Relaxed structures: HfTiSi2O8

In HfTiSi2O8, one O atom in 32 (site 8 of 8) was replaced by N or S. All runs used one cell of 48 atoms, in which the atoms and the lattice relaxed.

HfTiSi2O8 (Pm), relaxed in HSE06:
{"group": "Pm", "cell": {"a": 4.4, "b": 2.891, "c": 8.994, "beta": 90.05}, "sites": [["Hf", "1a", 0.5002, 0, 0.7622], ["O", "1a", 0.1935, 0, 0.5776], ["O", "1a", 0.1983, 0, 0.1088], ["O", "1a", 0.7819, 0, 0.3802], ["O", "1a", 0.8205, 0, 0.9312], ["O", "1b", 0.2668, 0.5, 0.874], ["O", "1b", 0.3215, 0.5, 0.3284], ["O", "1b", 0.6966, 0.5, 0.1498], ["O", "1b", 0.7144, 0.5, 0.6512], ["Si", "1a", 0.5024, 0, 0.2392], ["Si", "1b", 0.0004, 0.5, 0.0193], ["Ti", "1b", 0.0036, 0.5, 0.4781]]}

HfTiSi2O8 (Pm), relaxed in r2SCAN:
{"group": "Pm", "cell": {"a": 4.406, "b": 2.894, "c": 9.015, "beta": 90.07}, "sites": [["Hf", "1a", 0.5004, 0, 0.7624], ["O", "1a", 0.1963, 0, 0.5781], ["O", "1a", 0.1978, 0, 0.1088], ["O", "1a", 0.7806, 0, 0.3799], ["O", "1a", 0.8195, 0, 0.931], ["O", "1b", 0.2663, 0.5, 0.8741], ["O", "1b", 0.3209, 0.5, 0.328], ["O", "1b", 0.6963, 0.5, 0.1493], ["O", "1b", 0.7159, 0.5, 0.6521], ["Si", "1a", 0.502, 0, 0.2389], ["Si", "1b", 0.9999, 0.5, 0.019], ["Ti", "1b", 0.0041, 0.5, 0.4785]]}

HfTiSi2O8 (Pm), relaxed in r2SCAN+D3(BJ)-ATM:
{"group": "Pm", "cell": {"a": 4.397, "b": 2.89, "c": 9.002, "beta": 90.07}, "sites": [["Hf", "1a", 0.5003, 0, 0.7623], ["O", "1a", 0.1972, 0, 0.5779], ["O", "1a", 0.1977, 0, 0.1088], ["O", "1a", 0.7803, 0, 0.3799], ["O", "1a", 0.8192, 0, 0.931], ["O", "1b", 0.2661, 0.5, 0.8741], ["O", "1b", 0.3206, 0.5, 0.328], ["O", "1b", 0.6962, 0.5, 0.1494], ["O", "1b", 0.7169, 0.5, 0.6522], ["Si", "1a", 0.5018, 0, 0.2389], ["Si", "1b", 0.9997, 0.5, 0.019], ["Ti", "1b", 0.004, 0.5, 0.4785]]}

HfTiSi2O8 (Pm), relaxed in B3LYP:
{"group": "Pm", "cell": {"a": 4.433, "b": 2.913, "c": 9.051, "beta": 90.04}, "sites": [["Hf", "1a", 0.5006, 0, 0.7626], ["O", "1a", 0.191, 0, 0.5781], ["O", "1a", 0.1991, 0, 0.109], ["O", "1a", 0.7819, 0, 0.3797], ["O", "1a", 0.8217, 0, 0.931], ["O", "1b", 0.2669, 0.5, 0.8743], ["O", "1b", 0.3223, 0.5, 0.3285], ["O", "1b", 0.6972, 0.5, 0.1494], ["O", "1b", 0.7115, 0.5, 0.6512], ["Si", "1a", 0.5029, 0, 0.2391], ["Si", "1b", 0.0008, 0.5, 0.0191], ["Ti", "1b", 0.004, 0.5, 0.478]]}

N substituting for O (site 8 of 8) in HfTiSi2O8 (Pm), 1 in 32, spin-polarized, relaxed in HSE06:
48
Lattice="4.4098 -5.7874 0.0063 4.4098 5.7874 0.0063 -4.3969 0 9.0061" pbc="T T T"
Si 4.408 -4.338 0.176
Si 4.399 -1.447 0.175
Si 4.408 1.445 0.176
Si 4.415 4.341 0.172
O 3.528 -2.895 0.977
O 3.528 0.001 0.977
O 7.946 -0.002 0.987
O 3.536 2.895 0.981
O 5.718 -1.447 1.335
O 1.339 -1.447 1.35
O 1.335 1.447 1.352
O 5.745 1.447 1.358
Si 2.2 -2.891 2.156
Si 2.2 -0.003 2.156
Si 6.593 0.014 2.157
Si 2.183 2.88 2.151
O 2.991 -4.319 2.961
O 2.993 -1.447 2.962
O 2.991 1.426 2.961
N 2.999 4.341 2.974
O 0.968 -2.893 3.426
O 0.968 0 3.426
O 5.368 -0.004 3.436
O 0.959 2.898 3.43
Ti 0.065 -1.447 4.346
Ti 4.394 -1.447 4.314
Ti -0.028 1.445 4.309
Ti 4.381 1.449 4.315
O 3.566 -2.893 5.217
O -0.835 0.001 5.213
O 3.566 0 5.217
O 3.575 2.892 5.22
O 1.277 -4.336 5.869
O 1.286 -1.447 5.902
O 1.277 1.442 5.869
O 1.271 4.341 5.866
Hf 2.222 -2.9 6.891
Hf -2.197 -0.001 6.857
Hf 2.222 0.007 6.891
Hf 2.213 2.894 6.863
O -1.165 -1.447 7.869
O 3.252 -1.447 7.883
O -1.165 1.441 7.878
O 3.244 1.452 7.885
O 0.799 -2.902 8.388
O -3.605 0.001 8.384
O 0.799 0.009 8.388
O 0.804 2.893 8.391

N substituting for O (site 8 of 8) in HfTiSi2O8 (Pm), 1 in 32, spin-polarized, relaxed in PBEsol:
48
Lattice="4.4185 -5.7874 0.0062 4.4185 5.7874 0.0062 -4.406 0 9.0288" pbc="T T T"
Si 4.423 -4.336 0.172
Si 4.412 -1.447 0.17
Si 4.423 1.443 0.172
Si 4.427 4.341 0.168
O 3.545 -2.895 0.979
O 3.545 0.002 0.979
O 7.97 -0.005 0.989
O 3.551 2.898 0.983
O 1.352 -1.447 1.348
O 5.738 -1.447 1.336
O 1.346 1.447 1.353
O 5.764 1.446 1.359
Si 2.207 -2.892 2.161
Si 2.207 -0.002 2.161
Si 6.612 0.006 2.168
Si 2.194 2.887 2.161
O 3.005 -4.321 2.97
O 3.005 -1.447 2.97
O 3.005 1.428 2.97
N 3.01 4.341 2.984
O 0.972 -2.894 3.439
O 0.972 0.001 3.439
O 5.382 -0.005 3.45
O 0.963 2.899 3.443
Ti 0.039 -1.447 4.346
Ti 4.396 -1.447 4.334
Ti -0.031 1.444 4.33
Ti 4.387 1.449 4.336
O 3.556 -2.894 5.232
O -0.856 0.002 5.227
O 3.556 0 5.232
O 3.562 2.892 5.234
O 1.265 -4.338 5.89
O 1.271 -1.447 5.927
O 1.265 1.444 5.89
O 1.258 4.341 5.894
Hf 2.221 -2.898 6.899
Hf -2.204 0 6.873
Hf 2.221 0.004 6.899
Hf 2.215 2.894 6.879
O -1.168 -1.447 7.882
O 3.259 -1.447 7.894
O -1.168 1.443 7.893
O 3.25 1.451 7.899
O 0.81 -2.901 8.404
O -3.603 0.002 8.402
O 0.81 0.008 8.404
O 0.815 2.891 8.408

N substituting for O (site 8 of 8) in HfTiSi2O8 (Pm), 1 in 32, spin-polarized, relaxed in r2SCAN:
48
Lattice="4.415 -5.7938 0.0063 4.415 5.7938 0.0063 -4.4023 0 9.0274" pbc="T T T"
Si 4.417 -4.342 0.173
Si 4.406 -1.448 0.172
Si 4.417 1.446 0.173
Si 4.422 4.345 0.17
O 3.535 -2.898 0.979
O 3.535 0.001 0.979
O 7.957 -0.003 0.989
O 3.542 2.9 0.983
O 1.342 -1.448 1.349
O 5.726 -1.448 1.334
O 1.338 1.449 1.351
O 5.753 1.448 1.358
Si 2.205 -2.894 2.159
Si 2.205 -0.002 2.159
Si 6.604 0.011 2.162
Si 2.189 2.886 2.155
O 2.998 -4.324 2.965
O 3 -1.448 2.965
O 2.998 1.427 2.965
N 3.004 4.345 2.978
O 0.975 -2.897 3.432
O 0.975 0 3.432
O 5.381 -0.004 3.442
O 0.966 2.901 3.436
Ti 4.395 -1.448 4.329
Ti -0.029 1.446 4.323
Ti 4.386 1.451 4.329
Ti 0.055 -1.448 4.355
O 3.558 -2.896 5.233
O -0.849 0.001 5.229
O 3.558 -0.001 5.233
O 3.566 2.896 5.236
O 1.271 -4.342 5.89
O 1.279 -1.448 5.926
O 1.271 1.445 5.89
O 1.265 4.345 5.89
Hf 2.223 -2.903 6.906
Hf -2.2 0 6.875
Hf 2.223 0.006 6.906
Hf 2.215 2.897 6.882
O -1.165 -1.448 7.888
O 3.258 -1.448 7.902
O -1.165 1.444 7.898
O 3.25 1.453 7.904
O 0.804 -2.906 8.406
O -3.605 0.001 8.403
O 0.804 0.009 8.406
O 0.81 2.896 8.409

N substituting for O (site 8 of 8) in HfTiSi2O8 (Pm), 1 in 32, spin-polarized, relaxed in r2SCAN+D3(BJ)-ATM:
48
Lattice="4.4062 -5.7856 0.0065 4.4062 5.7856 0.0065 -4.3932 0 9.0136" pbc="T T T"
Si 4.409 -4.336 0.174
Si 4.399 -1.446 0.172
Si 4.409 1.443 0.174
Si 4.414 4.339 0.17
O 3.529 -2.894 0.978
O 3.529 0.001 0.978
O 7.942 -0.003 0.988
O 3.536 2.896 0.982
O 1.34 -1.446 1.347
O 5.715 -1.446 1.333
O 1.336 1.447 1.35
O 5.742 1.446 1.356
Si 2.202 -2.89 2.155
Si 2.202 -0.002 2.155
Si 6.592 0.011 2.159
Si 2.186 2.882 2.152
O 2.994 -4.319 2.96
O 2.995 -1.446 2.96
O 2.994 1.426 2.96
N 3 4.339 2.974
O 0.974 -2.893 3.427
O 0.974 0 3.427
O 5.372 -0.004 3.437
O 0.965 2.897 3.431
Ti 0.056 -1.446 4.348
Ti 4.388 -1.446 4.322
Ti -0.028 1.444 4.317
Ti 4.378 1.449 4.323
O 3.546 -2.892 5.224
O -0.851 0.001 5.22
O 3.546 -0.001 5.224
O 3.555 2.892 5.226
O 1.264 -4.335 5.881
O 1.272 -1.446 5.919
O 1.264 1.443 5.881
O 1.258 4.339 5.882
Hf 2.219 -2.899 6.895
Hf -2.195 0 6.864
Hf 2.219 0.006 6.895
Hf 2.211 2.893 6.87
O -1.161 -1.446 7.876
O 3.253 -1.446 7.89
O -1.161 1.442 7.886
O 3.245 1.451 7.893
O 0.805 -2.901 8.394
O -3.596 0.001 8.391
O 0.805 0.008 8.394
O 0.81 2.891 8.397

N substituting for O (site 8 of 8) in HfTiSi2O8 (Pm), 1 in 32, spin-polarized, relaxed in B3LYP:
48
Lattice="4.4427 -5.8303 0.0051 4.4427 5.8303 0.0051 -4.4324 0 9.066" pbc="T T T"
Si 4.44 -4.371 0.174
Si 4.429 -1.458 0.175
Si 4.44 1.455 0.174
Si 4.447 4.373 0.169
O 3.551 -2.916 0.984
O 3.551 0.001 0.984
O 8.002 -0.001 0.992
O 3.559 2.916 0.987
O 5.755 -1.458 1.338
O 1.346 -1.458 1.356
O 1.342 1.459 1.359
O 5.785 1.456 1.364
Si 2.215 -2.913 2.17
Si 2.215 -0.003 2.17
Si 6.641 0.013 2.17
Si 2.198 2.902 2.164
O 3.01 -4.351 2.98
O 3.012 -1.458 2.98
O 3.01 1.436 2.98
N 3.015 4.373 2.988
O 0.975 -2.913 3.445
O 0.975 -0.002 3.445
O 0.966 2.92 3.448
O 5.408 -0.004 3.453
Ti 4.424 -1.458 4.34
Ti -0.032 1.456 4.337
Ti 4.41 1.459 4.343
Ti 0.06 -1.458 4.369
O -0.834 0.003 5.25
O 3.601 -2.915 5.253
O 3.601 0 5.253
O 3.609 2.912 5.255
O 1.295 -4.369 5.91
O 1.304 -1.458 5.938
O 1.295 1.454 5.91
O 1.29 4.373 5.906
Hf 2.233 -2.921 6.938
Hf -2.215 0 6.906
Hf 2.233 0.006 6.938
Hf 2.227 2.916 6.912
O -1.175 -1.458 7.923
O 3.273 -1.458 7.936
O -1.177 1.454 7.932
O 3.266 1.461 7.937
O 0.797 -2.926 8.441
O -3.639 0 8.439
O 0.797 0.01 8.441
O 0.804 2.915 8.444

S substituting for O (site 8 of 8) in HfTiSi2O8 (Pm), 1 in 32, relaxed in HSE06:
48
Lattice="4.4298 -5.8449 0.0479 4.4298 5.8449 0.0479 -4.3321 0 9.021" pbc="T T T"
Si 4.416 -4.379 0.195
Si 4.421 -1.461 0.195
Si 4.416 1.457 0.195
Si 4.43 4.384 0.207
O 3.549 -2.924 1.006
O 3.549 0.002 1.006
O 3.526 2.887 1.01
O 7.956 0.036 1.058
O 1.337 1.405 1.306
O 1.339 -1.461 1.365
O 5.721 -1.461 1.369
O 5.766 1.518 1.354
Si 6.558 0.171 2.136
Si 2.128 2.751 2.088
Si 2.242 -2.862 2.206
Si 2.242 -0.06 2.206
O 2.945 -4.332 3.003
O 3.03 -1.461 2.999
O 2.945 1.41 3.003
O 0.816 2.759 3.317
O 5.246 0.164 3.365
S 2.801 4.384 3.362
O 0.981 -2.904 3.453
O 0.981 -0.018 3.453
Ti 4.779 -1.461 4.276
Ti 4.316 1.449 4.418
Ti -0.114 1.473 4.37
Ti 0.389 -1.461 4.494
O 3.707 -2.884 5.294
O -0.691 0.001 5.345
O 3.707 -0.039 5.294
O 3.739 2.922 5.393
O 1.428 -4.379 5.924
O 1.428 1.457 5.924
O 1.375 4.384 5.892
O 1.422 -1.461 6.029
Hf -2.123 -0.003 6.886
Hf 2.307 2.925 6.934
Hf 2.374 -2.949 6.967
Hf 2.374 0.027 6.967
O -1.09 -1.461 7.917
O -1.091 1.436 7.923
O 3.332 -1.461 7.999
O 3.339 1.486 7.971
O 0.892 -2.945 8.433
O -3.568 -0.019 8.386
O 0.892 0.023 8.433
O 0.862 2.942 8.434

S substituting for O (site 8 of 8) in HfTiSi2O8 (Pm), 1 in 32, relaxed in PBEsol:
48
Lattice="4.4364 -5.8459 0.0466 4.4364 5.8459 0.0466 -4.3415 0 9.0348" pbc="T T T"
Si 4.429 -4.38 0.189
Si 4.432 -1.461 0.185
Si 4.429 1.457 0.189
Si 4.437 4.384 0.207
O 3.569 -2.927 1.01
O 3.569 0.004 1.01
O 3.544 2.894 1.015
O 7.981 0.029 1.062
O 1.353 1.401 1.301
O 5.79 1.522 1.347
O 1.355 -1.461 1.363
O 5.743 -1.461 1.371
Si 6.572 0.162 2.14
Si 2.136 2.761 2.094
Si 2.247 -2.87 2.207
Si 2.247 -0.053 2.207
O 2.952 -4.337 3.015
O 3.045 -1.461 3.009
O 2.952 1.414 3.015
O 0.812 2.749 3.319
O 5.249 0.174 3.365
S 2.8 4.384 3.389
O 0.979 -2.907 3.457
O 0.979 -0.016 3.457
Ti 4.765 -1.461 4.266
Ti 4.321 1.449 4.439
Ti -0.115 1.474 4.393
Ti 0.389 -1.461 4.504
O 3.694 -2.872 5.304
O 3.694 -0.051 5.304
O -0.707 -0.008 5.354
O 3.729 2.931 5.4
O 1.41 -4.376 5.933
O 1.41 1.453 5.933
O 1.366 4.384 5.896
O 1.398 -1.461 6.06
Hf -2.137 -0.005 6.887
Hf 2.299 2.928 6.933
Hf 2.377 -2.95 6.969
Hf 2.377 0.027 6.969
O -1.101 -1.461 7.921
O -1.099 1.433 7.929
O 3.332 -1.461 8.003
O 3.338 1.49 7.975
O 0.9 -2.943 8.44
O -3.57 -0.018 8.39
O 0.9 0.02 8.44
O 0.867 2.941 8.437

S substituting for O (site 8 of 8) in HfTiSi2O8 (Pm), 1 in 32, relaxed in r2SCAN:
48
Lattice="4.4361 -5.8548 0.0468 4.4361 5.8548 0.0468 -4.3406 0 9.0357" pbc="T T T"
Si 4.424 -4.387 0.192
Si 4.428 -1.464 0.19
Si 4.424 1.46 0.192
Si 4.439 4.391 0.203
O 3.556 -2.93 1.008
O 3.556 0.003 1.008
O 3.534 2.891 1.012
O 7.97 0.037 1.059
O 1.342 1.408 1.301
O 5.778 1.519 1.348
O 1.344 -1.464 1.363
O 5.731 -1.464 1.364
Si 6.57 0.172 2.138
Si 2.134 2.755 2.091
Si 2.248 -2.869 2.207
Si 2.248 -0.058 2.207
O 2.949 -4.341 3.007
O 3.038 -1.464 3.003
O 2.949 1.413 3.007
O 0.817 2.758 3.315
O 5.253 0.169 3.362
S 2.811 4.391 3.365
O 0.987 -2.911 3.454
O 0.987 -0.016 3.454
Ti 4.773 -1.464 4.275
Ti -0.111 1.476 4.388
Ti 4.325 1.451 4.434
Ti 0.391 -1.464 4.502
O 3.698 -2.883 5.307
O 3.698 -0.045 5.307
O -0.698 -0.002 5.362
O 3.738 2.93 5.409
O 1.421 -4.387 5.934
O 1.421 1.46 5.934
O 1.371 4.391 5.905
O 1.414 -1.464 6.051
Hf -2.131 -0.004 6.896
Hf 2.305 2.931 6.943
Hf 2.374 -2.955 6.978
Hf 2.374 0.027 6.978
O -1.096 -1.464 7.931
O -1.095 1.438 7.936
O 3.334 -1.464 8.011
O 3.341 1.489 7.982
O 0.892 -2.95 8.441
O -3.572 -0.02 8.396
O 0.892 0.023 8.441
O 0.864 2.947 8.443

S substituting for O (site 8 of 8) in HfTiSi2O8 (Pm), 1 in 32, relaxed in r2SCAN+D3(BJ)-ATM:
48
Lattice="4.4266 -5.8461 0.0465 4.4266 5.8461 0.0465 -4.3318 0 9.0194" pbc="T T T"
Si 4.416 -4.38 0.192
Si 4.421 -1.462 0.189
Si 4.416 1.457 0.192
Si 4.429 4.385 0.206
O 3.551 -2.926 1.008
O 3.551 0.003 1.008
O 3.528 2.888 1.012
O 7.955 0.035 1.058
O 1.341 1.405 1.298
O 5.768 1.518 1.345
O 1.343 -1.462 1.361
O 5.721 -1.462 1.362
Si 6.557 0.17 2.134
Si 2.13 2.753 2.088
Si 2.243 -2.867 2.202
Si 2.243 -0.056 2.202
O 2.944 -4.336 3.003
O 3.031 -1.462 3
O 2.944 1.413 3.003
O 0.813 2.753 3.306
O 0.984 -2.909 3.446
O 0.984 -0.014 3.446
O 5.239 0.17 3.352
S 2.804 4.385 3.362
Ti 4.758 -1.462 4.263
Ti -0.109 1.473 4.381
Ti 4.318 1.45 4.427
Ti 0.391 -1.462 4.493
O 3.687 -2.876 5.296
O 3.687 -0.047 5.296
O -0.698 -0.004 5.353
O 3.729 2.927 5.399
O 1.415 -4.38 5.919
O 1.415 1.457 5.919
O 1.364 4.385 5.893
O 1.406 -1.462 6.043
Hf -2.128 -0.004 6.882
Hf 2.298 2.927 6.929
Hf 2.371 -2.95 6.963
Hf 2.371 0.027 6.963
O -1.094 -1.462 7.917
O -1.094 1.435 7.923
O 3.326 -1.462 7.998
O 3.333 1.488 7.969
O 0.892 -2.946 8.426
O -3.565 -0.02 8.38
O 0.892 0.023 8.426
O 0.862 2.943 8.427

S substituting for O (site 8 of 8) in HfTiSi2O8 (Pm), 1 in 32, relaxed in B3LYP:
48
Lattice="4.4661 -5.8952 0.0468 4.4661 5.8952 0.0468 -4.3705 0 9.084" pbc="T T T"
Si 4.446 -4.418 0.195
Si 4.45 -1.474 0.199
Si 4.446 1.47 0.195
Si 4.478 4.421 0.191
O 3.565 -2.948 1.009
O 3.565 0.001 1.009
O 3.55 2.898 1.014
O 8.016 0.05 1.06
O 1.336 1.427 1.314
O 1.344 -1.474 1.372
O 5.753 -1.474 1.366
O 5.802 1.521 1.361
Si 6.613 0.185 2.146
Si 2.147 2.763 2.099
Si 2.264 -2.879 2.225
Si 2.264 -0.069 2.225
O 2.965 -4.362 3.019
O 3.054 -1.474 3.01
O 2.965 1.414 3.019
O 0.832 2.785 3.349
O 5.298 0.163 3.396
S 2.824 4.421 3.364
O 0.997 -2.919 3.477
O 0.997 -0.029 3.477
Ti 4.83 -1.474 4.313
Ti -0.12 1.494 4.403
Ti 4.346 1.454 4.45
Ti 0.389 -1.474 4.519
O 3.74 -2.919 5.336
O 3.74 -0.029 5.336
O -0.696 0.008 5.378
O 3.77 2.939 5.424
O 1.397 4.421 5.933
O 1.446 -4.419 5.978
O 1.446 1.471 5.978
O 1.445 -1.474 6.056
Hf -2.134 -0.001 6.937
Hf 2.378 -2.973 7.024
Hf 2.378 0.025 7.024
Hf 2.332 2.948 6.984
O -1.098 -1.474 7.971
O -1.101 1.454 7.975
O 3.365 1.493 8.022
O 3.358 -1.474 8.055
O -3.598 -0.023 8.443
O 0.886 -2.975 8.487
O 0.886 0.027 8.487
O 0.868 2.971 8.49
